Relaxed structures: Nb2WMo

In Nb2WMo, every W atom was replaced by Ti or Ta. Each began in the structure of Nb2WMo, and the atoms and the lattice relaxed within its symmetry.

Nb2WMo (Cmm2), relaxed in r2SCAN (our DFT code):
{"group": "Cmm2", "cell": {"a": 3.215, "b": 4.57, "c": 9.131}, "sites": [["Mo", "2a", 0, 0, 0.0065], ["Nb", "2a", 0, 0, 0.4928], ["Nb", "2b", 0, 0.5, 0.7581], ["W", "2b", 0, 0.5, 0.2426]]}

Nb2WMo (Cmm2), relaxed in PBEsol (our DFT code):
{"group": "Cmm2", "cell": {"a": 3.195, "b": 4.537, "c": 9.055}, "sites": [["Mo", "2a", 0, 0, 0.0057], ["Nb", "2a", 0, 0, 0.4937], ["Nb", "2b", 0, 0.5, 0.7575], ["W", "2b", 0, 0.5, 0.2432]]}

Nb2WMo (Cmm2), relaxed in optB88-vdW (VASP):
{"group": "Cmm2", "cell": {"a": 3.227, "b": 4.578, "c": 9.143}, "sites": [["Mo", "2a", 0, 0, 0.0056], ["Nb", "2a", 0, 0, 0.4938], ["Nb", "2b", 0, 0.5, 0.7573], ["W", "2b", 0, 0.5, 0.2433]]}

Nb2WMo (Cmm2), relaxed in SCAN (VASP):
{"group": "Cmm2", "cell": {"a": 3.208, "b": 4.554, "c": 9.097}, "sites": [["Mo", "2a", 0, 0, 0.007], ["Nb", "2a", 0, 0, 0.4921], ["Nb", "2b", 0, 0.5, 0.758], ["W", "2b", 0, 0.5, 0.2428]]}

Nb2WMo (Cmm2), relaxed in MS-PBEl (VASP):
{"group": "Cmm2", "cell": {"a": 3.209, "b": 4.554, "c": 9.106}, "sites": [["Mo", "2a", 0, 0, 0.0063], ["Nb", "2a", 0, 0, 0.4929], ["Nb", "2b", 0, 0.5, 0.7576], ["W", "2b", 0, 0.5, 0.2432]]}

Nb2WMo (Cmm2), relaxed in rev-vdW-DF2 (CP2K):
{"group": "Cmm2", "cell": {"a": 3.213, "b": 4.561, "c": 9.114}, "sites": [["Mo", "2a", 0, 0, 0.0058], ["Nb", "2a", 0, 0, 0.4936], ["Nb", "2b", 0, 0.5, 0.7574], ["W", "2b", 0, 0.5, 0.2432]]}

Nb2TiMo (Cmm2), relaxed in PBEsol (our DFT code):
{"group": "Cmm2", "cell": {"a": 3.208, "b": 4.62, "c": 8.94}, "sites": [["Mo", "2a", 0, 0, 0.0045], ["Nb", "2a", 0, 0, 0.4972], ["Nb", "2b", 0, 0.5, 0.7606], ["Ti", "2b", 0, 0.5, 0.2376]]}

Nb2TiMo (Cmm2), relaxed in optB88-vdW (VASP):
{"group": "Cmm2", "cell": {"a": 3.239, "b": 4.675, "c": 8.987}, "sites": [["Mo", "2a", 0, 0, 0.0051], ["Nb", "2a", 0, 0, 0.4966], ["Nb", "2b", 0, 0.5, 0.7605], ["Ti", "2b", 0, 0.5, 0.2378]]}

Nb2TiMo (Cmm2), relaxed in SCAN (VASP):
{"group": "Cmm2", "cell": {"a": 3.233, "b": 4.654, "c": 8.983}, "sites": [["Mo", "2a", 0, 0, 0.0036], ["Nb", "2a", 0, 0, 0.4974], ["Nb", "2b", 0, 0.5, 0.7607], ["Ti", "2b", 0, 0.5, 0.2382]]}

Nb2TiMo (Cmm2), relaxed in MS-PBEl (VASP):
{"group": "Cmm2", "cell": {"a": 3.232, "b": 4.646, "c": 9.037}, "sites": [["Mo", "2a", 0, 0, 0.0031], ["Nb", "2a", 0, 0, 0.4988], ["Nb", "2b", 0, 0.5, 0.7612], ["Ti", "2b", 0, 0.5, 0.2369]]}

Nb2TiMo (Cmm2), relaxed in rev-vdW-DF2 (CP2K):
{"group": "Cmm2", "cell": {"a": 3.229, "b": 4.657, "c": 8.982}, "sites": [["Mo", "2a", 0, 0, 0.0046], ["Nb", "2a", 0, 0, 0.4972], ["Nb", "2b", 0, 0.5, 0.7606], ["Ti", "2b", 0, 0.5, 0.2376]]}

Nb2TaMo (Cmm2), relaxed in PBEsol (our DFT code):
{"group": "Cmm2", "cell": {"a": 3.233, "b": 4.661, "c": 9.0}, "sites": [["Mo", "2a", 0, 0, 0.0002], ["Nb", "2a", 0, 0, 0.4996], ["Nb", "2b", 0, 0.5, 0.759], ["Ta", "2b", 0, 0.5, 0.2412]]}

Nb2TaMo (Cmm2), relaxed in optB88-vdW (VASP):
{"group": "Cmm2", "cell": {"a": 3.264, "b": 4.712, "c": 9.076}, "sites": [["Mo", "2a", 0, 0, 0.0002], ["Nb", "2a", 0, 0, 0.4997], ["Nb", "2b", 0, 0.5, 0.7588], ["Ta", "2b", 0, 0.5, 0.2413]]}

Nb2TaMo (Cmm2), relaxed in SCAN (VASP):
{"group": "Cmm2", "cell": {"a": 3.243, "b": 4.692, "c": 9.024}, "sites": [["Mo", "2a", 0, 0, 0.0016], ["Nb", "2a", 0, 0, 0.4984], ["Nb", "2b", 0, 0.5, 0.7595], ["Ta", "2b", 0, 0.5, 0.2405]]}

Nb2TaMo (Cmm2), relaxed in MS-PBEl (VASP):
{"group": "Cmm2", "cell": {"a": 3.247, "b": 4.681, "c": 9.052}, "sites": [["Mo", "2a", 0, 0, 0.0009], ["Nb", "2a", 0, 0, 0.4989], ["Nb", "2b", 0, 0.5, 0.7592], ["Ta", "2b", 0, 0.5, 0.241]]}

Nb2TaMo (Cmm2), relaxed in rev-vdW-DF2 (CP2K):
{"group": "Cmm2", "cell": {"a": 3.251, "b": 4.691, "c": 9.057}, "sites": [["Mo", "2a", 0, 0, 0.0004], ["Nb", "2a", 0, 0, 0.4996], ["Nb", "2b", 0, 0.5, 0.7589], ["Ta", "2b", 0, 0.5, 0.2411]]}

Nb2TiMo (Cmm2), held on the lattice of Nb2WMo, relaxed in r2SCAN (our DFT code):
{"group": "Cmm2", "cell": {"a": 3.214, "b": 4.569, "c": 9.132}, "sites": [["Mo", "2a", 0, 0, 0.0048], ["Nb", "2a", 0, 0, 0.4966], ["Nb", "2b", 0, 0.5, 0.7608], ["Ti", "2b", 0, 0.5, 0.2378]]}

Nb2TiMo (Cmm2), held on the lattice of Nb2WMo, relaxed in PBEsol (our DFT code):
{"group": "Cmm2", "cell": {"a": 3.195, "b": 4.537, "c": 9.054}, "sites": [["Mo", "2a", 0, 0, 0.0051], ["Nb", "2a", 0, 0, 0.4964], ["Nb", "2b", 0, 0.5, 0.7601], ["Ti", "2b", 0, 0.5, 0.2384]]}

Nb2TiMo (Cmm2), held on the lattice of Nb2WMo, relaxed in optB88-vdW (VASP):
{"group": "Cmm2", "cell": {"a": 3.227, "b": 4.578, "c": 9.144}, "sites": [["Mo", "2a", 0, 0, 0.0056], ["Nb", "2a", 0, 0, 0.4959], ["Nb", "2b", 0, 0.5, 0.7601], ["Ti", "2b", 0, 0.5, 0.2385]]}

Nb2TiMo (Cmm2), held on the lattice of Nb2WMo, relaxed in SCAN (VASP):
{"group": "Cmm2", "cell": {"a": 3.207, "b": 4.554, "c": 9.099}, "sites": [["Mo", "2a", 0, 0, 0.0045], ["Nb", "2a", 0, 0, 0.4966], ["Nb", "2b", 0, 0.5, 0.7604], ["Ti", "2b", 0, 0.5, 0.2385]]}

Nb2TiMo (Cmm2), held on the lattice of Nb2WMo, relaxed in MS-PBEl (VASP):
{"group": "Cmm2", "cell": {"a": 3.209, "b": 4.554, "c": 9.105}, "sites": [["Mo", "2a", 0, 0, 0.0039], ["Nb", "2a", 0, 0, 0.4974], ["Nb", "2b", 0, 0.5, 0.76], ["Ti", "2b", 0, 0.5, 0.2386]]}

Nb2TiMo (Cmm2), held on the lattice of Nb2WMo, relaxed in rev-vdW-DF2 (CP2K):
{"group": "Cmm2", "cell": {"a": 3.213, "b": 4.561, "c": 9.114}, "sites": [["Mo", "2a", 0, 0, 0.0051], ["Nb", "2a", 0, 0, 0.4964], ["Nb", "2b", 0, 0.5, 0.7601], ["Ti", "2b", 0, 0.5, 0.2384]]}
